Relaxed structures: Ba2SrCl6

In Ba2SrCl6, one Cl atom in 36 (12-fold site) was replaced by S, Se or I. All runs used one cell of 54 atoms, in which the atoms and the lattice relaxed.

S substituting for Cl (12-fold site) in Ba2SrCl6 (P-62m), 1 in 36, spin-polarized, relaxed in HSE06:
54
Lattice="8.0756 0 9.0187 -4.0377 6.9542 9.0186 -4.0377 -6.9542 9.0186" pbc="T T T"
Sr -0.062 0 2.277
Cl -1.011 -1.741 4.541
Cl 1.994 0 4.512
Cl -1.011 1.741 4.541
Cl -2.39 -4.148 6.806
Sr 0.009 0 6.775
Cl 4.774 0 6.752
Cl -2.39 4.148 6.806
Ba -4.025 -2.322 9.02
Cl -0.99 -1.738 9.017
Cl 2.013 0 9.018
Cl -0.99 1.738 9.017
Ba -4.025 2.322 9.02
Cl -2.393 -4.143 11.24
Cl -2.393 4.143 11.24
Cl 1.648 -2.839 11.263
Cl -3.287 0 11.271
Sr 0.005 0 11.261
Cl 4.783 0 11.289
Cl 1.648 2.839 11.263
Ba -0.003 -4.642 13.517
Ba -4.035 -2.31 13.531
Ba 4.037 -2.321 13.536
Cl -1.002 -1.732 13.507
Cl 2.008 0 13.512
Cl -1.002 1.732 13.507
Ba -4.035 2.31 13.531
Ba 4.037 2.321 13.536
Ba -0.003 4.642 13.517
Cl -2.387 -4.109 15.785
Cl 1.64 -2.824 15.767
Cl -3.246 0 15.772
Sr 0.021 0 15.767
Cl 4.785 0 15.786
Cl 1.64 2.824 15.767
Cl -2.387 4.109 15.785
Cl 2.994 -5.208 18.04
Ba -0.005 -4.629 18.036
Ba -3.988 -2.295 18.037
Cl -0.977 -1.719 18.036
S -6.192 0 18.044
Cl 2.021 0 18.033
Cl -0.977 1.719 18.036
Ba -3.988 2.295 18.037
Ba -0.005 4.629 18.036
Cl 2.994 5.208 18.04
Cl 1.648 -2.826 20.307
Cl -3.258 0 20.297
Sr 0.033 0 20.298
Cl 1.648 2.826 20.307
Cl -1.007 -1.734 22.535
Cl -1.007 1.734 22.535
Cl 2.008 0 22.56
Sr -0.057 0 24.79

S substituting for Cl (12-fold site) in Ba2SrCl6 (P-62m), 1 in 36, spin-polarized, relaxed in PBEsol:
54
Lattice="7.9471 0 8.8449 -3.9732 6.8407 8.8446 -3.9732 -6.8407 8.8446" pbc="T T T"
Sr -0.056 0 2.234
Cl 1.961 0 4.425
Cl -0.998 -1.714 4.458
Cl -0.998 1.714 4.458
Sr 0.009 0 6.646
Cl 4.701 0 6.625
Cl -2.35 -4.095 6.676
Cl -2.35 4.095 6.676
Ba -3.963 -2.283 8.845
Cl -0.976 -1.715 8.843
Cl 1.978 0 8.844
Cl -0.976 1.715 8.843
Ba -3.963 2.283 8.845
Cl -2.355 -4.089 11.022
Cl 1.62 -2.788 11.048
Sr 0.005 0 11.041
Cl 1.62 2.788 11.048
Cl -2.355 4.089 11.022
Cl -3.23 0 11.052
Cl 4.707 0 11.069
Cl -0.986 -1.705 13.242
Cl -0.986 1.705 13.242
Ba 0 -4.568 13.259
Ba -3.969 -2.272 13.27
Ba 3.97 -2.282 13.272
Cl 1.973 0 13.253
Ba -3.969 2.272 13.27
Ba 3.97 2.282 13.272
Ba 0 4.568 13.259
Cl -2.351 -4.045 15.479
Cl 1.614 -2.778 15.466
Cl -3.185 0 15.46
Sr 0.015 0 15.462
Cl 4.712 0 15.482
Cl 1.614 2.778 15.466
Cl -2.351 4.045 15.479
Cl 2.952 -5.128 17.693
Ba -0.007 -4.554 17.688
Ba -3.935 -2.242 17.69
Cl -0.964 -1.689 17.688
S -6.087 0 17.7
Cl 1.985 0 17.683
Cl -0.964 1.689 17.688
Ba -3.935 2.242 17.69
Ba -0.007 4.554 17.688
Cl 2.952 5.128 17.693
Cl 1.623 -2.779 19.911
Cl -3.193 0 19.914
Sr 0.029 0 19.906
Cl 1.623 2.779 19.911
Cl -0.988 -1.705 22.101
Cl 1.977 0 22.124
Cl -0.988 1.705 22.101
Sr -0.045 0 24.316

S substituting for Cl (12-fold site) in Ba2SrCl6 (P-62m), 1 in 36, spin-polarized, relaxed in r2SCAN:
54
Lattice="8.0717 0 8.9737 -4.0358 6.9517 8.9736 -4.0358 -6.9517 8.9736" pbc="T T T"
Sr -0.06 0 2.266
Cl -1.01 -1.738 4.519
Cl 1.99 0 4.487
Cl -1.01 1.738 4.519
Sr 0.008 0 6.74
Cl 4.776 0 6.72
Cl -2.391 -4.151 6.769
Cl -2.391 4.151 6.769
Ba -4.026 -2.32 8.974
Cl -0.99 -1.737 8.972
Cl 2.008 0 8.973
Cl -0.99 1.737 8.972
Ba -4.026 2.32 8.974
Cl -2.395 -4.146 11.187
Cl 1.646 -2.832 11.209
Cl -3.282 0 11.214
Sr 0.005 0 11.205
Cl 4.783 0 11.23
Cl 1.646 2.832 11.209
Cl -2.395 4.146 11.187
Cl -1 -1.73 13.438
Cl 2.004 0 13.447
Cl -1 1.73 13.438
Ba -0.002 -4.641 13.451
Ba -4.032 -2.309 13.463
Ba 4.034 -2.32 13.468
Ba -4.032 2.309 13.463
Ba 4.034 2.32 13.468
Ba -0.002 4.641 13.451
Cl -2.388 -4.113 15.705
Cl 1.637 -2.822 15.691
Cl -3.234 0 15.688
Sr 0.016 0 15.688
Cl 4.787 0 15.708
Cl 1.637 2.822 15.691
Cl -2.388 4.113 15.705
Cl 2.996 -5.21 17.95
Ba -0.006 -4.628 17.946
Ba -3.99 -2.291 17.947
Cl -0.977 -1.717 17.947
Cl 2.014 0 17.942
Cl -0.977 1.717 17.947
Ba -3.99 2.291 17.947
Ba -0.006 4.628 17.946
Cl 2.996 5.21 17.95
S -6.18 0 17.954
Cl 1.645 -2.822 20.203
Cl -3.245 0 20.202
Sr 0.029 0 20.197
Cl 1.645 2.822 20.203
Cl -1.005 -1.732 22.424
Cl 2.004 0 22.449
Cl -1.005 1.732 22.424
Sr -0.055 0 24.667

Se substituting for Cl (12-fold site) in Ba2SrCl6 (P-62m), 1 in 36, spin-polarized, relaxed in HSE06:
54
Lattice="8.099 0 9.0252 -4.0498 6.9611 9.0255 -4.0498 -6.9611 9.0255" pbc="T T T"
Sr -0.131 0 2.315
Cl 1.99 0 4.505
Cl -1.017 -1.749 4.564
Cl -1.017 1.749 4.564
Cl 4.78 0 6.743
Cl -2.413 -4.128 6.81
Sr 0.016 0 6.785
Cl -2.413 4.128 6.81
Ba -4.031 -2.327 9.03
Cl -0.988 -1.731 9.026
Cl 2.027 0 9.026
Cl -0.988 1.731 9.026
Ba -4.031 2.327 9.03
Cl -2.414 -4.118 11.258
Cl 1.657 -2.836 11.266
Cl -3.303 0 11.286
Sr 0.009 0 11.273
Cl 4.796 0 11.31
Cl 1.657 2.836 11.266
Cl -2.414 4.118 11.258
Ba -0.014 -4.648 13.511
Ba -4.047 -2.302 13.541
Cl -1.001 -1.734 13.514
Cl 2.018 0 13.52
Cl -1.001 1.734 13.514
Ba -4.047 2.302 13.541
Ba -0.014 4.648 13.511
Ba 4.049 -2.326 13.561
Ba 4.049 2.326 13.561
Cl -2.386 -4.117 15.795
Cl 1.642 -2.832 15.772
Cl -3.224 0 15.772
Sr 0.03 0 15.771
Cl 4.796 0 15.801
Cl 1.642 2.832 15.772
Cl -2.386 4.117 15.795
Ba -0.002 -4.632 18.05
Ba -3.951 -2.333 18.046
Cl -0.958 -1.72 18.048
Cl 2.035 0 18.044
Cl -0.958 1.72 18.048
Ba -3.951 2.333 18.046
Ba -0.002 4.632 18.05
Cl 2.981 -5.211 18.055
Se -6.207 0 18.056
Cl 2.981 5.211 18.055
Cl 1.653 -2.828 20.331
Cl -3.244 0 20.314
Sr 0.046 0 20.312
Cl 1.653 2.828 20.331
Cl -1.023 -1.741 22.535
Cl -1.023 1.741 22.535
Cl 2.002 0 22.593
Sr -0.13 0 24.775

Se substituting for Cl (12-fold site) in Ba2SrCl6 (P-62m), 1 in 36, spin-polarized, relaxed in PBEsol:
54
Lattice="7.9709 0 8.8494 -3.9853 6.8476 8.8493 -3.9853 -6.8476 8.8493" pbc="T T T"
Sr -0.123 0 2.27
Cl 1.956 0 4.414
Cl -1.005 -1.723 4.482
Cl -1.005 1.723 4.482
Cl 4.703 0 6.614
Cl -2.37 -4.081 6.68
Sr 0.017 0 6.654
Cl -2.37 4.081 6.68
Cl -0.977 -1.708 8.849
Cl -0.977 1.708 8.849
Ba -3.972 -2.29 8.852
Cl 1.99 0 8.85
Ba -3.972 2.29 8.852
Cl -2.374 -4.069 11.033
Cl -2.374 4.069 11.033
Cl 1.631 -2.782 11.051
Cl -3.246 0 11.064
Sr 0.007 0 11.05
Cl 4.716 0 11.087
Cl 1.631 2.782 11.051
Ba -0.01 -4.574 13.249
Cl -0.986 -1.707 13.247
Cl -0.986 1.707 13.247
Ba -0.01 4.574 13.249
Ba -3.981 -2.266 13.279
Ba 3.982 -2.286 13.293
Cl 1.982 0 13.26
Ba -3.981 2.266 13.279
Ba 3.982 2.286 13.293
Cl -2.348 -4.055 15.484
Cl 1.616 -2.788 15.468
Cl -3.164 0 15.462
Sr 0.023 0 15.464
Cl 4.725 0 15.493
Cl 1.616 2.788 15.468
Cl -2.348 4.055 15.484
Cl 2.941 -5.132 17.703
Ba -0.004 -4.558 17.697
Ba -3.897 -2.283 17.696
Cl -0.943 -1.692 17.697
Se -6.102 0 17.705
Cl 2 0 17.687
Cl -0.943 1.692 17.697
Ba -3.897 2.283 17.696
Ba -0.004 4.558 17.697
Cl 2.941 5.132 17.703
Cl 1.63 -2.783 19.93
Cl -3.18 0 19.922
Sr 0.046 0 19.914
Cl 1.63 2.783 19.93
Cl -1.003 -1.713 22.091
Cl -1.003 1.713 22.091
Cl 1.972 0 22.153
Sr -0.118 0 24.293

Se substituting for Cl (12-fold site) in Ba2SrCl6 (P-62m), 1 in 36, spin-polarized, relaxed in r2SCAN:
54
Lattice="8.0941 0 8.9792 -4.0473 6.9596 8.9794 -4.0473 -6.9596 8.9794" pbc="T T T"
Sr -0.126 0 2.301
Cl -1.017 -1.746 4.541
Cl 1.986 0 4.476
Cl -1.017 1.746 4.541
Sr 0.016 0 6.749
Cl 4.779 0 6.711
Cl -2.409 -4.134 6.772
Cl -2.409 4.134 6.772
Ba -4.034 -2.325 8.983
Cl -0.991 -1.731 8.979
Cl 2.02 0 8.98
Cl -0.991 1.731 8.979
Ba -4.034 2.325 8.983
Cl -2.413 -4.124 11.2
Cl 1.656 -2.828 11.213
Cl -3.297 0 11.227
Sr 0.007 0 11.215
Cl 4.793 0 11.249
Cl 1.656 2.828 11.213
Cl -2.413 4.124 11.2
Ba -0.012 -4.647 13.444
Cl -0.999 -1.732 13.444
Cl -0.999 1.732 13.444
Ba -0.012 4.647 13.444
Ba -4.044 -2.303 13.473
Ba 4.045 -2.324 13.489
Cl 2.012 0 13.455
Ba -4.044 2.303 13.473
Ba 4.045 2.324 13.489
Cl -2.385 -4.123 15.711
Cl 1.639 -2.83 15.695
Cl -3.212 0 15.689
Sr 0.024 0 15.692
Cl 4.798 0 15.72
Cl 1.639 2.83 15.695
Cl -2.385 4.123 15.711
Cl 2.984 -5.214 17.962
Ba -0.004 -4.633 17.957
Ba -3.955 -2.33 17.955
Cl -0.959 -1.72 17.957
Se -6.192 0 17.964
Cl 2.027 0 17.95
Cl -0.959 1.72 17.957
Ba -3.955 2.33 17.955
Ba -0.004 4.633 17.957
Cl 2.984 5.214 17.962
Cl 1.652 -2.826 20.223
Cl -3.229 0 20.216
Sr 0.042 0 20.208
Cl 1.652 2.826 20.223
Cl -1.018 -1.74 22.42
Cl -1.018 1.74 22.42
Cl 1.999 0 22.479
Sr -0.123 0 24.65

I substituting for Cl (12-fold site) in Ba2SrCl6 (P-62m), 1 in 36, relaxed in HSE06:
54
Lattice="8.1122 0 9.0378 -4.0572 7.0073 9.0388 -4.0572 -7.0073 9.0388" pbc="T T T"
Sr -0.205 0 2.35
Cl 1.983 0 4.468
Cl -1.014 -1.754 4.567
Cl -1.014 1.754 4.567
Cl 4.78 0 6.739
Cl -2.446 -4.064 6.762
Sr 0.018 0 6.783
Cl -2.446 4.064 6.762
Ba 0.159 -4.521 9.027
Ba -4.046 -2.344 9.047
Cl -0.999 -1.702 9.043
Cl 2.038 0 9.041
Cl -0.999 1.702 9.043
Ba -4.046 2.344 9.047
Ba 0.159 4.521 9.027
Cl -2.447 -4.048 11.333
Cl 1.67 -2.826 11.287
Cl -3.324 0 11.32
Sr 0.007 0 11.315
Cl 4.803 0 11.327
Cl 1.67 2.826 11.287
Cl -2.447 4.048 11.333
Cl 3.016 -5.247 13.512
Ba -0.033 -4.675 13.513
Ba -0.033 4.675 13.513
Cl 3.016 5.247 13.512
Ba -4.063 -2.306 13.559
Ba 4.056 -2.339 13.598
Cl -0.99 -1.742 13.557
Cl 2.024 0 13.557
Cl -0.99 1.742 13.557
Ba -4.063 2.306 13.559
Ba 4.056 2.339 13.598
Cl -2.375 -4.181 15.808
Cl 1.644 -2.87 15.803
Cl -3.205 0 15.773
Sr 0.02 0 15.798
Cl 4.802 0 15.828
Cl 1.644 2.87 15.803
Cl -2.375 4.181 15.808
Cl 2.988 -5.26 18.078
Ba 0.014 -4.669 18.077
Cl -0.946 -1.745 18.073
I -6.08 0 18.077
Cl 2.033 0 18.074
Cl -0.946 1.745 18.073
Ba 0.014 4.669 18.077
Cl 2.988 5.26 18.078
Sr 0.028 0 20.337
Cl 1.652 -2.855 20.359
Cl -3.221 0 20.355
Cl 1.652 2.855 20.359
Cl 1.972 0 22.649
Sr -0.214 0 24.764

I substituting for Cl (12-fold site) in Ba2SrCl6 (P-62m), 1 in 36, relaxed in PBEsol:
54
Lattice="7.9856 0 8.8547 -3.9939 6.8939 8.8557 -3.9939 -6.8939 8.8557" pbc="T T T"
Sr -0.2 0 2.303
Cl 1.954 0 4.368
Cl -1.002 -1.732 4.482
Cl -1.002 1.732 4.482
Cl -2.408 -4.016 6.629
Sr 0.022 0 6.645
Cl 4.698 0 6.602
Cl -2.408 4.016 6.629
Ba 0.156 -4.45 8.845
Ba 0.156 4.45 8.845
Ba -3.984 -2.308 8.862
Cl -0.991 -1.676 8.858
Cl 2.001 0 8.861
Cl -0.991 1.676 8.858
Ba -3.984 2.308 8.862
Cl -2.408 -3.995 11.1
Cl 1.643 -2.77 11.066
Cl -3.267 0 11.09
Sr 0.004 0 11.086
Cl 4.722 0 11.097
Cl 1.643 2.77 11.066
Cl -2.408 3.995 11.1
Ba -0.031 -4.6 13.236
Ba -0.031 4.6 13.236
Ba -3.999 -2.269 13.29
Ba 3.992 -2.3 13.32
Cl -0.98 -1.716 13.284
Cl 1.993 0 13.284
Cl -0.98 1.716 13.284
Ba -3.999 2.269 13.29
Ba 3.992 2.3 13.32
Cl -2.337 -4.121 15.481
Cl 1.617 -2.822 15.483
Cl -3.154 0 15.469
Sr 0.022 0 15.48
Cl 4.733 0 15.507
Cl 1.617 2.822 15.483
Cl -2.337 4.121 15.481
Cl 2.945 -5.177 17.711
Ba 0.011 -4.597 17.71
Cl -0.926 -1.719 17.708
I -5.982 0 17.712
Cl 2.006 0 17.704
Cl -0.926 1.719 17.708
Ba 0.011 4.597 17.71
Cl 2.945 5.177 17.711
Cl 1.628 -2.807 19.945
Cl -3.168 0 19.93
Sr 0.035 0 19.924
Cl 1.628 2.807 19.945
Cl -1.026 -1.735 22.085
Cl -1.026 1.735 22.085
Cl 1.946 0 22.197
Sr -0.208 0 24.262

I substituting for Cl (12-fold site) in Ba2SrCl6 (P-62m), 1 in 36, relaxed in r2SCAN:
54
Lattice="8.1108 0 8.9914 -4.0564 7.0028 8.9923 -4.0564 -7.0028 8.9923" pbc="T T T"
Sr -0.202 0 2.336
Cl 1.983 0 4.437
Cl -1.016 -1.753 4.544
Cl -1.016 1.753 4.544
Cl -2.444 -4.068 6.728
Sr 0.019 0 6.746
Cl 4.775 0 6.704
Cl -2.444 4.068 6.728
Ba 0.155 -4.521 8.982
Ba -4.048 -2.342 8.999
Cl -1.003 -1.701 8.995
Cl 2.032 0 8.995
Cl -1.003 1.701 8.995
Ba -4.048 2.342 8.999
Ba 0.155 4.521 8.982
Cl 1.671 -2.818 11.235
Cl 1.671 2.818 11.235
Cl -2.445 -4.051 11.273
Cl -3.317 0 11.261
Sr 0.005 0 11.257
Cl 4.798 0 11.267
Cl -2.445 4.051 11.273
Cl 3.016 -5.243 13.441
Ba -0.031 -4.672 13.442
Ba -0.031 4.672 13.442
Cl 3.016 5.243 13.441
Ba -4.062 -2.305 13.495
Ba 4.055 -2.336 13.524
Cl -0.992 -1.74 13.487
Cl 2.023 0 13.488
Cl -0.992 1.74 13.487
Ba -4.062 2.305 13.495
Ba 4.055 2.336 13.524
Cl -2.374 -4.183 15.723
Cl 1.643 -2.866 15.721
Cl -3.196 0 15.701
Sr 0.022 0 15.719
Cl 4.808 0 15.745
Cl 1.643 2.866 15.721
Cl -2.374 4.183 15.723
Cl 2.987 -5.258 17.985
Ba 0.011 -4.667 17.984
Cl -0.945 -1.744 17.981
I -6.075 0 17.984
Cl 2.032 0 17.98
Cl -0.945 1.744 17.981
Ba 0.011 4.667 17.984
Cl 2.987 5.258 17.985
Cl -3.211 0 20.247
Sr 0.031 0 20.233
Cl 1.653 -2.851 20.254
Cl 1.653 2.851 20.254
Cl 1.973 0 22.54
Sr -0.212 0 24.638
